Crystal record: EuIrPt (Imma)

EuIrPt was built from EuPt2 (Fd-3m) by replacing 50% of the Pt by Ir in an ordered pattern.

The geometry is from PBEsol (VASP, 500 eV cutoff) under symmetry constraints. Single-point runs followed with vdW-DF-cx+U+SOC (VASP; U = 6 eV on Eu f). Values from the machine-learned potential MACE-MPA-0 follow a separate relaxation.

Computing times, on virtual CPUs of a shared Intel Xeon server
Method | k-points | One run
PBEsol (VASP) | 8×8×8 | 2.9 min on 12 CPUs
vdW-DF-cx+U+SOC (VASP) | 8×8×8 | 44 min on 12 CPUs
r2SCAN (VASP) | 8×8×8 | 18 min on 16 CPUs
mBEEF (VASP) | 8×8×8 | 8.1 min on 6 CPUs
MACE-MPA-0 | n/a | under 1 s on 1 CPU
One run is the wall time to compute the 6-atom cell from scratch, at fixed geometry with those k-points, plus any analysis of its bands, orbitals and charges, which differs between methods.

PBEsol: Without U the 4f levels lie too near the Fermi level. vdW-DF-cx+U+SOC: An open 4f shell can settle in one of several states; the spins' axis needn't be the easy one; the orbital moments and any gap depend on which of an open shell's states the run finds, which needn't be the lowest. Bulk EuIrPt was computed with parallel spins. At its relaxed geometry under PBEsol, one antiparallel start ends about 40 meV per magnetic atom higher, and no other order was tried.

Method | Formation energy (eV/atom) | Spin moment per atom (μB) | Volume per atom (Å³) | Bulk modulus (GPa)
PBEsol | −0.774 | 2.21 | 18.28 | n/a
vdW-DF-cx+U+SOC | n/a | 2.28 | n/a | n/a
MACE-MPA-0 | −0.710 | n/a | 19.13 | 149

It has no band gap in PBEsol, and the states at the Fermi level are mainly Eu f. r2SCAN-L in the program VASP has no result, as it failed a test of convergence.

At 0 K, MACE-MPA-0 finds no imaginary vibration in a supercell of 48 atoms. Its PBEsol energy of mixing from EuPt2 and EuIr2 in the Fd-3m structure is +10 meV/atom.

The crystal is orthorhombic (Imma). Its primitive cell in POSCAR format:
EuIrPt
1.0
-0.007 3.7878 3.8229
3.7878 -0.007 3.8229
3.7808 3.7808 0
Eu Ir Pt
2 2 2
Direct
0.7523 0.7523 0.7477
0.4977 0.4977 0.5023
0.125 0.125 0.125
0.125 0.125 0.625
0.625 0.125 0.125
0.125 0.625 0.125